Relaxed structures: C2H4P4

Hydrostatic pressure was applied to C2H4P4. The atoms and the lattice relaxed at each pressure.

C2H4P4 (Cc), relaxed in HSE06+D3 (VASP):
{"group": "Cc", "cell": {"a": 5.971, "b": 14.62, "c": 8.215, "beta": 98.52}, "sites": [["C", "4a", 0.0221, 0.161, 0.9994], ["C", "4a", 0.4262, 0.4334, 0.4688], ["H", "4a", 0.0938, 0.1848, 0.8919], ["H", "4a", 0.1555, 0.1634, 0.1055], ["H", "4a", 0.287, 0.0186, 0.6256], ["H", "4a", 0.3898, 0.2908, 0.5203], ["P", "4a", 0.078, 0.029, 0.5235], ["P", "4a", 0.1255, 0.4039, 0.852], ["P", "4a", 0.1571, 0.4535, 0.3643], ["P", "4a", 0.4267, 0.3469, 0.9742]]}

C2H4P4 (Cc), relaxed in r2SCAN+D3(BJ) (our DFT code):
{"group": "Cc", "cell": {"a": 5.882, "b": 14.338, "c": 7.836, "beta": 96.98}, "sites": [["C", "4a", 0.0239, 0.1639, 0.9991], ["C", "4a", 0.4249, 0.432, 0.4701], ["H", "4a", 0.0986, 0.1868, 0.8847], ["H", "4a", 0.1579, 0.1664, 0.1082], ["H", "4a", 0.2853, 0.019, 0.6344], ["H", "4a", 0.3907, 0.2862, 0.5211], ["P", "4a", 0.0845, 0.0298, 0.5186], ["P", "4a", 0.1197, 0.402, 0.8501], ["P", "4a", 0.1516, 0.4515, 0.3652], ["P", "4a", 0.4248, 0.3434, 0.9742]]}

C2H4P4 (Cc), relaxed in r2SCAN+D3(BJ)-ATM (our DFT code):
{"group": "Cc", "cell": {"a": 5.891, "b": 14.392, "c": 7.915, "beta": 96.96}, "sites": [["C", "4a", 0.0218, 0.1704, 0.0003], ["C", "4a", 0.4246, 0.4254, 0.4699], ["H", "4a", 0.088, 0.1955, 0.8854], ["H", "4a", 0.161, 0.172, 0.1044], ["H", "4a", 0.2873, 0.0105, 0.6309], ["H", "4a", 0.3896, 0.2812, 0.5293], ["P", "4a", 0.0829, 0.0224, 0.5213], ["P", "4a", 0.1245, 0.4086, 0.848], ["P", "4a", 0.1535, 0.4455, 0.3629], ["P", "4a", 0.4287, 0.3507, 0.9731]]}

C2H4P4 (Cc), at 1.5 GPa, relaxed in HSE06+D3 (VASP):
{"group": "Cc", "cell": {"a": 5.709, "b": 13.955, "c": 7.505, "beta": 96.98}, "sites": [["C", "4a", 0.0745, 0.4396, 0.5306], ["C", "4a", 0.4729, 0.1586, 0.0022], ["H", "4a", 0.1118, 0.2891, 0.4899], ["H", "4a", 0.2115, 0.0313, 0.3575], ["H", "4a", 0.3435, 0.1629, 0.8829], ["H", "4a", 0.3846, 0.1791, 0.118], ["P", "4a", 0.08, 0.3315, 0.0257], ["P", "4a", 0.3574, 0.4586, 0.6317], ["P", "4a", 0.3932, 0.3921, 0.1483], ["P", "4a", 0.4089, 0.04, 0.4878]]}

C2H4P4 (Cc), at 1.5 GPa, relaxed in rVV10 (our DFT code):
{"group": "Cc", "cell": {"a": 5.695, "b": 13.913, "c": 7.347, "beta": 96.02}, "sites": [["C", "4a", 0.074, 0.4416, 0.5311], ["C", "4a", 0.4706, 0.1572, 0.0034], ["H", "4a", 0.1103, 0.2886, 0.5012], ["H", "4a", 0.2334, 0.0342, 0.3382], ["H", "4a", 0.3514, 0.1631, 0.8761], ["H", "4a", 0.3666, 0.1749, 0.1174], ["P", "4a", 0.0816, 0.3272, 0.0255], ["P", "4a", 0.3609, 0.458, 0.6291], ["P", "4a", 0.3915, 0.0428, 0.5011], ["P", "4a", 0.398, 0.3882, 0.1514]]}

C2H4P4 (Cc), at 1.5 GPa, relaxed in r2SCAN+D3(BJ) (our DFT code):
{"group": "Cc", "cell": {"a": 5.683, "b": 13.88, "c": 7.32, "beta": 96.22}, "sites": [["C", "4a", 0.0753, 0.4401, 0.5299], ["C", "4a", 0.4714, 0.1584, 0.0028], ["H", "4a", 0.1095, 0.2883, 0.4905], ["H", "4a", 0.2173, 0.0323, 0.3495], ["H", "4a", 0.3418, 0.1627, 0.8818], ["H", "4a", 0.3813, 0.1778, 0.1224], ["P", "4a", 0.0808, 0.3294, 0.0262], ["P", "4a", 0.3609, 0.4581, 0.6295], ["P", "4a", 0.3966, 0.3906, 0.1495], ["P", "4a", 0.4033, 0.0412, 0.4925]]}

C2H4P4 (Cc), at 3 GPa, relaxed in HSE06+D3 (VASP):
{"group": "Cc", "cell": {"a": 5.902, "b": 13.6, "c": 6.942, "beta": 105.49}, "sites": [["C", "4a", 0.0744, 0.4466, 0.5232], ["C", "4a", 0.4756, 0.1547, 0.0047], ["H", "4a", 0.1055, 0.2922, 0.4846], ["H", "4a", 0.1857, 0.0434, 0.3724], ["H", "4a", 0.3173, 0.1617, 0.8811], ["H", "4a", 0.4291, 0.1742, 0.1422], ["P", "4a", 0.0736, 0.3194, 0.042], ["P", "4a", 0.3702, 0.4655, 0.5826], ["P", "4a", 0.4001, 0.0482, 0.5236], ["P", "4a", 0.4068, 0.3806, 0.1181]]}

C2H4P4 (Cc), at 3 GPa, relaxed in rVV10 (our DFT code):
{"group": "Cc", "cell": {"a": 5.982, "b": 13.606, "c": 6.914, "beta": 106.81}, "sites": [["C", "4a", 0.0728, 0.4478, 0.5202], ["C", "4a", 0.4762, 0.1544, 0.006], ["H", "4a", 0.1042, 0.292, 0.4849], ["H", "4a", 0.1892, 0.0477, 0.3623], ["H", "4a", 0.3134, 0.1629, 0.8827], ["H", "4a", 0.4377, 0.1733, 0.148], ["P", "4a", 0.072, 0.3157, 0.0444], ["P", "4a", 0.3697, 0.4654, 0.5759], ["P", "4a", 0.3945, 0.0493, 0.5322], ["P", "4a", 0.4085, 0.3776, 0.1179]]}

C2H4P4 (Cc), at 3 GPa, relaxed in r2SCAN+D3(BJ) (our DFT code):
{"group": "Cc", "cell": {"a": 5.889, "b": 13.571, "c": 6.861, "beta": 105.38}, "sites": [["C", "4a", 0.0742, 0.4462, 0.5223], ["C", "4a", 0.4759, 0.1555, 0.0053], ["H", "4a", 0.1062, 0.2912, 0.4861], ["H", "4a", 0.1861, 0.0445, 0.3635], ["H", "4a", 0.3171, 0.1633, 0.881], ["H", "4a", 0.4291, 0.1742, 0.1447], ["P", "4a", 0.0725, 0.3186, 0.0441], ["P", "4a", 0.3718, 0.4648, 0.582], ["P", "4a", 0.3966, 0.048, 0.5233], ["P", "4a", 0.4087, 0.3802, 0.1222]]}

C2H4P4 (Cc), at 3 GPa, relaxed in r2SCAN+D3(BJ)-ATM (our DFT code):
{"group": "Cc", "cell": {"a": 5.909, "b": 13.594, "c": 6.889, "beta": 105.56}, "sites": [["C", "4a", 0.0742, 0.4462, 0.5223], ["C", "4a", 0.4759, 0.1553, 0.0052], ["H", "4a", 0.1058, 0.2915, 0.4862], ["H", "4a", 0.1861, 0.0439, 0.3657], ["H", "4a", 0.3176, 0.163, 0.881], ["H", "4a", 0.4294, 0.1741, 0.1439], ["P", "4a", 0.0725, 0.3189, 0.0437], ["P", "4a", 0.3712, 0.4649, 0.5818], ["P", "4a", 0.3975, 0.0478, 0.5236], ["P", "4a", 0.408, 0.3804, 0.1211]]}
